Orthorhombic Co3Ag2B2 from first principles

The starting structure is that of Li2Rh3B2 (Pbam), with Rh replaced by Co, and Li replaced by Ag.

VASP relaxed the atoms and the lattice in PBE, with PBE PAW potentials (B, Co, Ag), a 520 eV cutoff, Gaussian smearing of 0.1 eV and 4×3×10 k-points along the computed cell's own vectors. The spins are collinear and spin–orbit coupling is left out, so no moment has an orbital part. An atom's moment is the part within a sphere round it, so the atoms' moments needn't add up to the cell's. In a test, a search of spin orders like the one below ended with antiparallel spins for three in four known antiferromagnets, and with parallel ones for seven in eight ferromagnets.

Computing times, on virtual CPUs of a shared server
Method | k-points | Work | Runs | Total CPU time
PBE (VASP) | 4×3×10 | 1 cell of 14 atoms, relaxed | 8 | 13 h
A total includes any relaxation, mostly from another method's geometry, and further runs for band edges, spin states, other properties or references, whose cells and meshes can differ.

The PBE formation energy is against the pure elements, each relaxed by the same method, and has no fitted corrections. In a test on known compounds, such values lay typically 0.05 eV per atom from measured enthalpies, and over 0.18 in one case of ten.

The crystal is orthorhombic, Pbam (No. 55), with a = 6.356 Å, b = 8.879 Å, c = 2.681 Å. These and the sites are of the conventional cell, and the computed one has 14 atoms.

Element | Site | Position | Spin moment in PBE (μB)
B | 4h | 0.4322, 0.3238, 1/2 | 0.00
Co | 4g | 0.1638, 0.2957, 0 | 0.00
Co | 2a | 0, 0, 0 | 0.00
Ag | 4h | 0.3287, 0.0744, 1/2 | 0.00

Property | Method and value
Net spin moment of the 14-atom cell | PBE gives 0.00 μB
Formation energy | PBE gives 0.234 eV/atom
Volume | PBE gives 10.81 Å³ per atom

In PBE the state given has no atom with a moment of 0.1 μB or more, and no gap or one of under 0.1 eV. Its spins started with sizes of 2.5 μB on Co. The crystal was first relaxed from a start with parallel spins, and two other patterns of signs were then tried at that geometry. The first state is the one given. The nearest other had antiparallel spins that cancel, and lay within 1 meV per atom of Co of it, above or below. So small a difference leaves the true order open. The relaxation kept the symmetry of the atoms and their starting spins. Any distortions of under 0.02 Å were then averaged out.

As the formation energy is positive, the crystal is unstable against its elements in this method.